Relaxed structures: IrGa2O6

The outermost plane of O on both faces of a (010) film of IrGa2O6 was replaced by S or Se. The film has 36 atoms in its cell. They relaxed, at the in-plane lattice that an earlier step gave it.

A (010) film of IrGa2O6, about 10 Å thick (on the ordered crystal's own axes), relaxed in PBEsol:
36
Lattice="8.3323 0 0 0 4.508 0 0 0 22.4745" pbc="T T F"
O 0 0.302 6.48
O 2.819 1.155 6.509
O 5.514 1.155 6.509
Ir 4.166 2.101 7.291
Ga 1.535 0.076 7.457
Ga 6.798 0.076 7.457
O 2.789 3.282 8.1
O 5.543 3.282 8.1
O 0 3.497 8.497
O 1.349 1.105 9.115
O 6.983 1.105 9.115
O 4.166 1.42 9.058
Ga 2.561 2.4 9.882
Ga 5.772 2.4 9.882
Ir 0 0.062 10.038
O 4.166 3.278 10.781
O 1.381 3.558 10.879
O 6.951 3.558 10.879
O 2.785 1.304 11.596
O 5.547 1.304 11.596
O 0 1.024 11.693
Ir 4.166 2.316 12.437
Ga 1.605 0.146 12.593
Ga 6.727 0.146 12.593
O 2.817 3.359 13.359
O 5.515 3.359 13.359
O 0 3.674 13.417
O 4.166 1.243 13.977
O 1.377 1.028 14.374
O 6.955 1.028 14.374
Ga 2.631 2.33 15.018
Ga 5.701 2.33 15.018
Ir 0 4.355 15.183
O 4.166 2.556 15.994
O 1.348 3.409 15.966
O 6.985 3.409 15.966

A (010) film of IrGa2O6, about 10 Å thick (on the ordered crystal's own axes), relaxed in r2SCAN:
36
Lattice="8.3323 0 0 0 4.508 0 0 0 22.4745" pbc="T T F"
O 0 0.266 6.537
O 2.808 1.165 6.512
O 5.524 1.165 6.512
Ir 4.166 2.108 7.283
Ga 1.56 0.085 7.477
Ga 6.772 0.085 7.477
O 2.785 3.289 8.115
O 5.547 3.289 8.115
O 0 3.491 8.51
O 1.351 1.11 9.121
O 6.981 1.11 9.121
O 4.166 1.415 9.055
Ga 2.572 2.396 9.88
Ga 5.76 2.396 9.88
Ir 0 0.058 10.038
O 4.166 3.264 10.773
O 1.39 3.559 10.873
O 6.942 3.559 10.873
O 2.776 1.305 11.601
O 5.556 1.305 11.601
O 0 1.01 11.702
Ir 4.166 2.312 12.436
Ga 1.594 0.142 12.594
Ga 6.739 0.142 12.594
O 2.815 3.364 13.354
O 5.517 3.364 13.354
O 0 3.669 13.419
O 4.166 1.237 13.964
O 1.381 1.035 14.359
O 6.951 1.035 14.359
Ga 2.606 2.339 14.998
Ga 5.726 2.339 14.998
Ir 0 4.362 15.192
O 4.166 2.52 15.938
O 1.358 3.419 15.963
O 6.974 3.419 15.963

A (010) film of IrGa2O6, about 10 Å thick (on the ordered crystal's own axes), with S for the outermost O, spin-polarized, relaxed in PBEsol:
36
Lattice="8.3323 0 0 0 4.508 0 0 0 22.5161" pbc="T T F"
S 2.553 1.175 5.895
S 5.78 1.175 5.895
S 0 1.334 6.008
Ir 4.166 2.219 7.17
Ga 1.575 0.005 7.596
Ga 6.757 0.005 7.596
O 2.767 3.217 8.17
O 5.565 3.217 8.17
O 0 3.626 8.195
O 4.166 1.288 8.837
O 1.348 1.042 9.174
O 6.984 1.042 9.174
Ga 2.613 2.267 9.902
Ga 5.719 2.267 9.902
Ir 0 4.455 10.041
O 4.166 3.098 10.745
O 1.376 3.443 10.852
O 6.956 3.443 10.852
O 2.79 1.189 11.664
O 5.542 1.189 11.664
O 0 0.844 11.771
Ir 4.166 2.201 12.475
Ga 1.553 0.013 12.614
Ga 6.779 0.013 12.614
O 2.818 3.296 13.342
O 5.514 3.296 13.342
O 0 3.542 13.679
O 1.399 0.963 14.346
O 6.933 0.963 14.346
O 4.166 1.372 14.321
Ga 2.591 2.259 14.92
Ga 5.741 2.259 14.92
Ir 0 4.473 15.346
S 4.166 3.588 16.508
S 1.613 3.429 16.621
S 6.719 3.429 16.621

A (010) film of IrGa2O6, about 10 Å thick (on the ordered crystal's own axes), with S for the outermost O, spin-polarized, relaxed in r2SCAN (doubtful):
36
Lattice="8.3323 0 0 0 4.508 0 0 0 22.5161" pbc="T T F"
S 2.546 1.148 5.905
S 5.786 1.148 5.905
S 0 1.365 5.957
Ir 4.166 2.219 7.194
Ga 1.581 0.002 7.609
Ga 6.752 0.002 7.609
O 2.756 3.217 8.196
O 5.576 3.217 8.196
O 0 3.648 8.176
O 4.166 1.28 8.842
O 1.352 1.045 9.179
O 6.98 1.045 9.179
Ga 2.603 2.272 9.909
Ga 5.729 2.272 9.909
Ir 0 4.458 10.048
O 4.166 3.09 10.724
O 1.377 3.445 10.86
O 6.956 3.445 10.86
O 2.79 1.191 11.656
O 5.543 1.191 11.656
O 0 0.836 11.793
Ir 4.166 2.204 12.469
Ga 1.563 0.018 12.607
Ga 6.769 0.018 12.607
O 2.814 3.299 13.337
O 5.518 3.299 13.337
O 0 3.534 13.674
O 1.41 0.963 14.32
O 6.922 0.963 14.32
O 4.166 1.394 14.34
Ga 2.586 2.256 14.907
Ga 5.747 2.256 14.907
Ir 0 4.473 15.323
S 1.62 3.402 16.611
S 6.713 3.402 16.611
S 4.166 3.619 16.559

A (010) film of IrGa2O6, about 10 Å thick (on the ordered crystal's own axes), with Se for the outermost O, spin-polarized, relaxed in PBEsol:
36
Lattice="8.3323 0 0 0 4.508 0 0 0 22.5161" pbc="T T F"
Se 2.672 1.107 5.709
Se 5.66 1.107 5.709
Se 0 1.166 5.713
Ir 4.166 2.333 7.182
Ga 1.568 0.021 7.594
Ga 6.764 0.021 7.594
O 2.744 3.238 8.191
O 5.589 3.238 8.191
O 0 3.628 8.171
O 4.166 1.326 8.81
O 1.342 1.062 9.157
O 6.99 1.062 9.157
Ga 2.615 2.264 9.917
Ga 5.718 2.264 9.917
Ir 0 4.463 10.03
O 4.166 3.102 10.748
O 1.38 3.458 10.845
O 6.952 3.458 10.845
O 2.786 1.204 11.672
O 5.546 1.204 11.672
O 0 0.848 11.768
Ir 4.166 2.209 12.486
Ga 1.552 0.01 12.599
Ga 6.781 0.01 12.599
O 2.824 3.316 13.359
O 5.508 3.316 13.359
O 0 3.58 13.706
O 1.422 0.984 14.325
O 6.91 0.984 14.325
O 4.166 1.375 14.345
Ga 2.598 2.275 14.923
Ga 5.734 2.275 14.923
Ir 0 0.079 15.334
Se 1.494 3.36 16.807
Se 4.166 3.42 16.803
Se 6.839 3.36 16.807
